Relaxed structures: KSnO3

Shear strain was applied to KSnO3 between [100] and [001]. The strain is the decrease of the right angle between them, in hundredths of a radian. Indices refer to the conventional cell of the ordered crystal (P4mm). Only the atoms relaxed in the strained cells.

KSnO3 (P4mm), relaxed in PBEsol (GPAW):
{"group": "P4mm", "cell": {"a": 3.746, "c": 5.858}, "sites": [["K", "1b", 0.5, 0.5, 0.9853], ["O", "1a", 0, 0, 0.1635], ["O", "2c", 0, 0.5, 0.6274], ["Sn", "1a", 0, 0, 0.4939]]}

KSnO3 (P4mm), relaxed in PBE (SIESTA):
{"group": "P4mm", "cell": {"a": 3.814, "c": 6.012}, "sites": [["K", "1b", 0.5, 0.5, 0.9816], ["O", "1a", 0, 0, 0.1622], ["O", "2c", 0, 0.5, 0.6317], ["Sn", "1a", 0, 0, 0.4901]]}

KSnO3 (P4mm), +1.8% shear strain between [100] and [001], relaxed in r2SCAN (VASP):
{"group": "Pm", "cell": {"a": 3.781, "b": 3.781, "c": 5.781, "beta": 91.03}, "sites": [["K", "1b", 0.4989, 0.5, 0.0119], ["O", "1a", 0.0017, 0, 0.8383], ["O", "1a", 0.498, 0, 0.3752], ["O", "1b", 0.0001, 0.5, 0.3753], ["Sn", "1a", 0.0013, 0, 0.502]]}

KSnO3 (P4mm), +1.8% shear strain between [100] and [001], relaxed in PBEsol (GPAW):
{"group": "Pm", "cell": {"a": 3.747, "b": 3.746, "c": 5.859, "beta": 91.03}, "sites": [["K", "1b", 0.4988, 0.5, 0.0147], ["O", "1a", 0.0024, 0, 0.8365], ["O", "1a", 0.4977, 0, 0.3726], ["O", "1b", 0.9999, 0.5, 0.3727], ["Sn", "1a", 0.0012, 0, 0.5061]]}

KSnO3 (P4mm), +1.8% shear strain between [100] and [001], relaxed in PBE (SIESTA):
{"group": "Pm", "cell": {"a": 3.814, "b": 3.814, "c": 6.013, "beta": 91.03}, "sites": [["K", "1b", 0.4984, 0.5, 0.0183], ["O", "1a", 0.0031, 0, 0.8378], ["O", "1a", 0.4974, 0, 0.3683], ["O", "1b", 0.9999, 0.5, 0.3683], ["Sn", "1a", 0.0011, 0, 0.5099]]}

KSnO3 (P4mm), +3.6% shear strain between [100] and [001], relaxed in r2SCAN (VASP):
{"group": "Pm", "cell": {"a": 3.781, "b": 3.781, "c": 5.781, "beta": 92.06}, "sites": [["K", "1b", 0.4978, 0.5, 0.0118], ["O", "1a", 0.0035, 0, 0.8382], ["O", "1a", 0.4959, 0, 0.3752], ["O", "1b", 0.0003, 0.5, 0.3754], ["Sn", "1a", 0.0026, 0, 0.502]]}

KSnO3 (P4mm), +3.6% shear strain between [100] and [001], relaxed in PBEsol (GPAW):
{"group": "Pm", "cell": {"a": 3.747, "b": 3.746, "c": 5.86, "beta": 92.06}, "sites": [["K", "1b", 0.4975, 0.5, 0.0147], ["O", "1a", 0.0048, 0, 0.8365], ["O", "1a", 0.4954, 0, 0.3726], ["O", "1b", 0.9997, 0.5, 0.3728], ["Sn", "1a", 0.0025, 0, 0.5061]]}

KSnO3 (P4mm), +3.6% shear strain between [100] and [001], relaxed in PBE (SIESTA):
{"group": "Pm", "cell": {"a": 3.814, "b": 3.814, "c": 6.013, "beta": 92.06}, "sites": [["K", "1b", 0.4967, 0.5, 0.0183], ["O", "1a", 0.0061, 0, 0.8378], ["O", "1a", 0.495, 0, 0.3683], ["O", "1b", 0.9998, 0.5, 0.3684], ["Sn", "1a", 0.0024, 0, 0.5099]]}

KSnO3 (P4mm), +5.4% shear strain between [100] and [001], relaxed in r2SCAN (VASP):
{"group": "Pm", "cell": {"a": 3.782, "b": 3.781, "c": 5.782, "beta": 93.09}, "sites": [["K", "1b", 0.4967, 0.5, 0.0116], ["O", "1a", 0.0052, 0, 0.8382], ["O", "1a", 0.4938, 0, 0.375], ["O", "1b", 0.0004, 0.5, 0.3757], ["Sn", "1a", 0.0038, 0, 0.502]]}

KSnO3 (P4mm), +5.4% shear strain between [100] and [001], relaxed in PBEsol (GPAW):
{"group": "Pm", "cell": {"a": 3.748, "b": 3.746, "c": 5.861, "beta": 93.09}, "sites": [["K", "1b", 0.4963, 0.5, 0.0146], ["O", "1a", 0.0072, 0, 0.8364], ["O", "1a", 0.4931, 0, 0.3725], ["O", "1b", 0.9997, 0.5, 0.373], ["Sn", "1a", 0.0038, 0, 0.5061]]}

KSnO3 (P4mm), +5.4% shear strain between [100] and [001], relaxed in PBE (SIESTA):
{"group": "Pm", "cell": {"a": 3.815, "b": 3.814, "c": 6.015, "beta": 93.09}, "sites": [["K", "1b", 0.4949, 0.5, 0.0183], ["O", "1a", 0.0091, 0, 0.8377], ["O", "1a", 0.4926, 0, 0.3682], ["O", "1b", 0.9997, 0.5, 0.3685], ["Sn", "1a", 0.0037, 0, 0.5098]]}
